Crystal record: Y2ScNbO7 (Cm)

The starting structure is that of Y2Hf2O7 (C2/m), with Hf replaced by equal parts of Sc and Nb in one ordered arrangement.

Structure relaxed by PBE in the program VASP. Relaxed separately: the machine-learned potential MACE-MPA-0.

Computing times, on virtual CPUs of a shared server
Method | k-points | One run
PBE (VASP) | 5×5×5 | 4.9 min on 2 CPUs
MACE-MPA-0 | n/a | under 1 s on 1 CPU
One run is the wall time to compute the 11-atom cell from scratch, at fixed geometry with those k-points, plus any analysis of its bands, orbitals and charges, which differs between methods.

In PBE, the conduction edge lies off the points of symmetry and was only roughly located, which at times puts the electron mass 10% or more off. In PBE, the valence edge lies off the points of symmetry and was only roughly located, which at times puts the hole mass 10% or more off.

{"space_group": "Cm (No. 8)", "abc_angstrom": [6.829, 9.579, 5.498], "angles": [90, 100.61, 90], "sites": [["O", "4b", 0.2718, 0.3346, 0.7919], ["O", "2a", 0.5701, 0, 0.2836], ["O", "2a", 0.9859, 0, 0.5033], ["O", "2a", 0.4456, 0, 0.7362], ["O", "4b", 0.2306, 0.1727, 0.1915], ["Sc", "2a", 0.2554, 0, 0.3956], ["Y", "4b", 0.4962, 0.1886, 0.005], ["Nb", "2a", 0.7457, 0, 0.6043]]}

Y has 6 O at 2.19 to 2.40 Å; Sc has 5 O at 1.99 to 2.34 Å; Nb has 5 O at 1.83 to 2.30 Å.

At 0 K, PBE finds no imaginary vibration at the zone centre.

Band gap (eV): PBE gives 4.19
Formation energy (eV/atom): PBE gives −3.337, MACE-MPA-0 gives −3.418
Volume per atom (Å³): PBE gives 16.07, MACE-MPA-0 gives 16.36
Bulk modulus (GPa): PBE gives 109, MACE-MPA-0 gives 102
Harmonic-mean electron mass (m_e): PBE gives 3.342
Harmonic-mean hole mass (m_e): PBE gives 2.62
Shear modulus (GPa): PBE gives 35, MACE-MPA-0 gives 35

In PBE the gap is indirect; the valence edge is mainly O p.